Triclinic InGaB2P4 from first principles

InGaB2P4 was built from InGaB2P4 (Amm2; itself made from GaP by substitution) by rearranging the Ga and In atoms into a pattern of space group P1.

How was it computed?
HSE06: hybrid DFT (VASP), gave the structure
r2SCAN: meta-GGA DFT (VASP), relaxed for itself

Computing times, on virtual CPUs of a shared Intel Xeon server
Method | k-points | One run
HSE06 (VASP) | 2×2×2 | 13 min on 16 CPUs
r2SCAN (VASP) | 5×5×5 | 6.2 min on 16 CPUs
TM (VASP) | 5×5×5 | 6.3 min on 12 CPUs
One run is the wall time to compute the 24-atom cell from scratch, at fixed geometry with those k-points, plus any analysis of its bands, orbitals and charges, which differs between methods. Semilocal runs correct the energies, forces and stresses of HSE06 (VASP) for a coarse k-mesh, and a single run's time leaves them out.

The formation energy's elemental references include orthorhombic P. The HSE06 k-mesh is coarse, which can put its gap about 0.05 eV off.

Where are the atoms?
Triclinic, P1 (No. 1), with a = 7.310 Å, b = 7.311 Å, c = 7.896 Å, α = 102.5°, β = 102.5°, γ = 93.9°
B (0.503, 0.996, 0.003), (0.832, 0.331, 0.332), (0.163, 0.670, 0.670), (0.332, 0.831, 0.327), (0.671, 0.163, 0.671), (0.997, 0.504, 0.004)
P (0.807, 0.524, 0.168), (0.145, 0.843, 0.493), (0.492, 0.186, 0.841), (0.269, 0.567, 0.160), (0.601, 0.902, 0.493), (0.932, 0.231, 0.846), (0.429, 0.729, 0.837), (0.775, 0.058, 0.169), (0.091, 0.409, 0.503), (0.312, 0.011, 0.160), (0.658, 0.338, 0.502), (0.986, 0.691, 0.841)
Ga (0.499, 0.499, 0.998), (0.833, 0.833, 0.335), (0.001, 0.999, 0.003)
In (0.167, 0.167, 0.670), (1/3, 0.333, 0.337), (0.665, 0.664, 0.664)

What is known of its stability?
At 0 K, the machine-learned potential PET-OMat-S finds no imaginary vibration at the zone centre. In HSE06 another ordering, of space group C2, lies 3 meV/atom lower.

What does the calculation predict?
Property | Method and value
Band gap (eV) | HSE06 gives 0.95, r2SCAN gives 0.51
Formation energy (eV/atom) | HSE06 gives −0.102, r2SCAN gives −0.126
Volume per atom (Å³) | HSE06 gives 16.64, r2SCAN gives 16.74

In HSE06 the gap is indirect; the valence edge is mainly P p; the conduction edge is mainly Ga s, In s and P p. PBEsol in the program VASP disagrees on the band gap, giving 0.05 eV. Local-orbital PBEsol in the program SIESTA disagrees on the band gap, giving 0.09 eV.